Relaxed structures: TiSnTe4

In TiSnTe4, one Sn atom in 5 was replaced by Al, In or Sb. All runs used one cell of 30 atoms, in which the atoms and the lattice relaxed.

TiSnTe4 (I-4), relaxed in HSE06 (VASP):
{"group": "I-4", "cell": {"a": 6.281, "c": 11.327}, "sites": [["Sn", "2d", 0, 0.5, 0.75], ["Te", "8g", 0.2356, 0.2577, 0.3845], ["Ti", "2a", 0, 0, 0]]}

Al substituting for Sn in TiSnTe4 (I-4), 1 in 5, relaxed in r2SCAN (our DFT code):
{"group": "I-4", "cell": {"a": 13.958, "c": 11.409}, "sites": [["Al", "2a", 0, 0, 0], ["Sn", "8g", 0.0991, 0.2993, 0.5015], ["Te", "8g", 0.0416, 0.6509, 0.1314], ["Te", "8g", 0.0449, 0.1499, 0.8702], ["Te", "8g", 0.0502, 0.1408, 0.3639], ["Te", "8g", 0.061, 0.6494, 0.6337], ["Te", "8g", 0.24, 0.2541, 0.1298], ["Ti", "2d", 0, 0.5, 0.75], ["Ti", "8g", 0.1007, 0.8032, 0.2455]]}

Al substituting for Sn in TiSnTe4 (I-4), 1 in 5, relaxed in PBEsol (our DFT code):
{"group": "I-4", "cell": {"a": 13.368, "c": 11.18}, "sites": [["Al", "2a", 0, 0, 0], ["Sn", "8g", 0.0964, 0.2998, 0.5025], ["Te", "8g", 0.0335, 0.6461, 0.1367], ["Te", "8g", 0.0347, 0.1603, 0.8687], ["Te", "8g", 0.0556, 0.1316, 0.36], ["Te", "8g", 0.0744, 0.6518, 0.6347], ["Te", "8g", 0.2317, 0.2528, 0.1305], ["Ti", "2d", 0, 0.5, 0.75], ["Ti", "8g", 0.1011, 0.8061, 0.2432]]}

Al substituting for Sn in TiSnTe4 (I-4), 1 in 5, relaxed in HSE06 (VASP):
{"group": "I-4", "cell": {"a": 13.956, "c": 11.213}, "sites": [["Al", "2b", 0, 0, 0.5], ["Sn", "8g", 0.0992, 0.7011, 0.999], ["Te", "8g", 0.0422, 0.3486, 0.3674], ["Te", "8g", 0.0436, 0.8498, 0.6313], ["Te", "8g", 0.0509, 0.8595, 0.1379], ["Te", "8g", 0.0607, 0.3505, 0.8659], ["Te", "8g", 0.24, 0.7449, 0.3705], ["Ti", "2d", 0, 0.5, 0.75], ["Ti", "8g", 0.1007, 0.1958, 0.2547]]}

In substituting for Sn in TiSnTe4 (I-4), 1 in 5, relaxed in r2SCAN (our DFT code):
{"group": "I-4", "cell": {"a": 13.988, "c": 11.481}, "sites": [["In", "2a", 0, 0, 0], ["Sn", "8g", 0.1006, 0.2996, 0.5003], ["Te", "8g", 0.0419, 0.6513, 0.1328], ["Te", "8g", 0.0496, 0.1414, 0.3656], ["Te", "8g", 0.0504, 0.1592, 0.8631], ["Te", "8g", 0.0587, 0.6496, 0.6332], ["Te", "8g", 0.2381, 0.2521, 0.1276], ["Ti", "2d", 0, 0.5, 0.75], ["Ti", "8g", 0.1019, 0.8007, 0.2505]]}

In substituting for Sn in TiSnTe4 (I-4), 1 in 5, relaxed in PBEsol (our DFT code):
{"group": "I-4", "cell": {"a": 13.38, "c": 11.246}, "sites": [["In", "2a", 0, 0, 0], ["Sn", "8g", 0.0989, 0.2997, 0.5022], ["Te", "8g", 0.0338, 0.6475, 0.1361], ["Te", "8g", 0.0371, 0.1696, 0.8585], ["Te", "8g", 0.0551, 0.1319, 0.3617], ["Te", "8g", 0.0722, 0.6523, 0.6344], ["Te", "8g", 0.2287, 0.2529, 0.1279], ["Ti", "2d", 0, 0.5, 0.75], ["Ti", "8g", 0.102, 0.8049, 0.247]]}

In substituting for Sn in TiSnTe4 (I-4), 1 in 5, relaxed in HSE06 (VASP):
{"group": "I-4", "cell": {"a": 13.958, "c": 11.305}, "sites": [["In", "2b", 0, 0, 0.5], ["Sn", "8g", 0.1007, 0.7009, 0.9997], ["Te", "8g", 0.042, 0.3476, 0.3678], ["Te", "8g", 0.0458, 0.841, 0.6414], ["Te", "8g", 0.05, 0.8591, 0.1364], ["Te", "8g", 0.0589, 0.3505, 0.8663], ["Te", "8g", 0.2376, 0.7455, 0.3735], ["Ti", "2d", 0, 0.5, 0.75], ["Ti", "8g", 0.102, 0.1976, 0.251]]}

Sb substituting for Sn in TiSnTe4 (I-4), 1 in 5, relaxed in r2SCAN (our DFT code):
{"group": "I-4", "cell": {"a": 14.007, "c": 11.557}, "sites": [["Sb", "2a", 0, 0, 0], ["Sn", "8g", 0.0999, 0.2999, 0.4997], ["Te", "8g", 0.0415, 0.6496, 0.1329], ["Te", "8g", 0.0492, 0.1417, 0.367], ["Te", "8g", 0.0524, 0.1602, 0.8648], ["Te", "8g", 0.058, 0.6501, 0.6344], ["Te", "8g", 0.2425, 0.25, 0.1348], ["Ti", "2d", 0, 0.5, 0.75], ["Ti", "8g", 0.0993, 0.7986, 0.2503]]}

Sb substituting for Sn in TiSnTe4 (I-4), 1 in 5, relaxed in PBEsol (our DFT code):
{"group": "I-4", "cell": {"a": 13.31, "c": 11.428}, "sites": [["Sb", "2a", 0, 0, 0], ["Sn", "8g", 0.1004, 0.299, 0.4998], ["Te", "8g", 0.0311, 0.6446, 0.135], ["Te", "8g", 0.0481, 0.173, 0.8649], ["Te", "8g", 0.053, 0.1294, 0.3659], ["Te", "8g", 0.069, 0.6555, 0.6367], ["Te", "8g", 0.2305, 0.2464, 0.1367], ["Ti", "2d", 0, 0.5, 0.75], ["Ti", "8g", 0.0992, 0.7995, 0.2495]]}

Sb substituting for Sn in TiSnTe4 (I-4), 1 in 5, relaxed in HSE06 (VASP):
{"group": "I-4", "cell": {"a": 14.024, "c": 11.365}, "sites": [["Sb", "2b", 0, 0, 0.5], ["Sn", "8g", 0.0998, 0.6999, 0.0002], ["Te", "8g", 0.0417, 0.3504, 0.3663], ["Te", "8g", 0.0492, 0.8577, 0.1341], ["Te", "8g", 0.0522, 0.8403, 0.6358], ["Te", "8g", 0.0576, 0.3496, 0.8643], ["Te", "8g", 0.2431, 0.7502, 0.3638], ["Ti", "2d", 0, 0.5, 0.75], ["Ti", "8g", 0.0993, 0.2014, 0.2499]]}
